Relaxed structures: TaNb3N4

Hydrostatic pressure was applied to TaNb3N4. The atoms and the lattice relaxed at each pressure.

TaNb3N4 (P21/m), unstable to distortion according to a learned potential, relaxed in PBEsol (VASP):
{"group": "P2_1/m", "cell": {"a": 6.214, "b": 4.351, "c": 6.975, "beta": 116.43}, "sites": [["N", "2e", 0.0605, 0.75, 0.3756], ["N", "2e", 0.1672, 0.25, 0.1118], ["N", "2e", 0.2989, 0.75, 0.8519], ["N", "2e", 0.4114, 0.25, 0.6283], ["Nb", "2e", 0.2169, 0.75, 0.1324], ["Nb", "2e", 0.3303, 0.25, 0.8993], ["Nb", "2e", 0.456, 0.75, 0.6205], ["Ta", "2e", 0.0727, 0.25, 0.3651]]}

TaNb3N4 (P21/m), at 3 GPa, relaxed in r2SCAN (VASP):
{"group": "P2_1/m", "cell": {"a": 6.221, "b": 4.343, "c": 7.057, "beta": 115.88}, "sites": [["N", "2e", 0.0616, 0.75, 0.3776], ["N", "2e", 0.1629, 0.25, 0.1053], ["N", "2e", 0.2909, 0.75, 0.8479], ["N", "2e", 0.4031, 0.25, 0.6281], ["Nb", "2e", 0.2231, 0.75, 0.1354], ["Nb", "2e", 0.337, 0.25, 0.9027], ["Nb", "2e", 0.4561, 0.75, 0.6197], ["Ta", "2e", 0.082, 0.25, 0.3612]]}

TaNb3N4 (P21/m), at 3 GPa, relaxed in PBEsol (VASP):
{"group": "P2_1/m", "cell": {"a": 6.196, "b": 4.34, "c": 6.948, "beta": 116.45}, "sites": [["N", "2e", 0.0605, 0.75, 0.3755], ["N", "2e", 0.1672, 0.25, 0.1121], ["N", "2e", 0.2996, 0.75, 0.8521], ["N", "2e", 0.4119, 0.25, 0.6283], ["Nb", "2e", 0.2162, 0.75, 0.1321], ["Nb", "2e", 0.3297, 0.25, 0.8989], ["Nb", "2e", 0.4562, 0.75, 0.6207], ["Ta", "2e", 0.0718, 0.25, 0.3655]]}

TaNb3N4 (P21/m), at 6 GPa, relaxed in r2SCAN (VASP) (doubtful: the cell's symmetry or starting geometry may have kept it from a lower structure):
{"group": "P2_1/m", "cell": {"a": 6.257, "b": 4.337, "c": 6.961, "beta": 116.34}, "sites": [["N", "2e", 0.0386, 0.75, 0.8761], ["N", "2e", 0.2227, 0.25, 0.632], ["N", "2e", 0.3036, 0.75, 0.3649], ["N", "2e", 0.4501, 0.25, 0.1526], ["Nb", "2e", 0.0941, 0.25, 0.8709], ["Nb", "2e", 0.1601, 0.75, 0.6151], ["Nb", "2e", 0.4203, 0.75, 0.0918], ["Ta", "2e", 0.3144, 0.25, 0.3811]]}

TaNb3N4 (P21/m), at 6 GPa, relaxed in PBEsol (VASP) (doubtful: the cells may differ in a second way, such as a distortion that only some of them made, so their differences needn't come from the stated change):
{"group": "P2_1/m", "cell": {"a": 6.189, "b": 4.321, "c": 6.883, "beta": 116.06}, "sites": [["N", "2e", 0.0412, 0.75, 0.8717], ["N", "2e", 0.2149, 0.25, 0.634], ["N", "2e", 0.3008, 0.75, 0.3642], ["N", "2e", 0.4547, 0.25, 0.1481], ["Nb", "2e", 0.09, 0.25, 0.8785], ["Nb", "2e", 0.1622, 0.75, 0.6152], ["Nb", "2e", 0.4212, 0.75, 0.0995], ["Ta", "2e", 0.3215, 0.25, 0.3835]]}

TaNb3N4 (P21/m), at 12 GPa, relaxed in r2SCAN (VASP) (doubtful: the cell's symmetry or starting geometry may have kept it from a lower structure):
{"group": "P2_1/m", "cell": {"a": 6.223, "b": 4.316, "c": 6.915, "beta": 116.32}, "sites": [["N", "2e", 0.0377, 0.75, 0.8753], ["N", "2e", 0.2222, 0.25, 0.6323], ["N", "2e", 0.3024, 0.75, 0.3638], ["N", "2e", 0.4508, 0.25, 0.1523], ["Nb", "2e", 0.0936, 0.25, 0.8714], ["Nb", "2e", 0.1602, 0.75, 0.615], ["Nb", "2e", 0.4199, 0.75, 0.0923], ["Ta", "2e", 0.3174, 0.25, 0.3826]]}

TaNb3N4 (P21/m), at 12 GPa, relaxed in PBEsol (VASP) (doubtful: the cells may differ in a second way, such as a distortion that only some of them made, so their differences needn't come from the stated change):
{"group": "P2_1/m", "cell": {"a": 6.155, "b": 4.301, "c": 6.843, "beta": 116.06}, "sites": [["N", "2e", 0.0412, 0.75, 0.8713], ["N", "2e", 0.2145, 0.25, 0.6346], ["N", "2e", 0.3003, 0.75, 0.3644], ["N", "2e", 0.4553, 0.25, 0.1475], ["Nb", "2e", 0.0889, 0.25, 0.8793], ["Nb", "2e", 0.1623, 0.75, 0.6152], ["Nb", "2e", 0.4209, 0.75, 0.1008], ["Ta", "2e", 0.3219, 0.25, 0.3835]]}
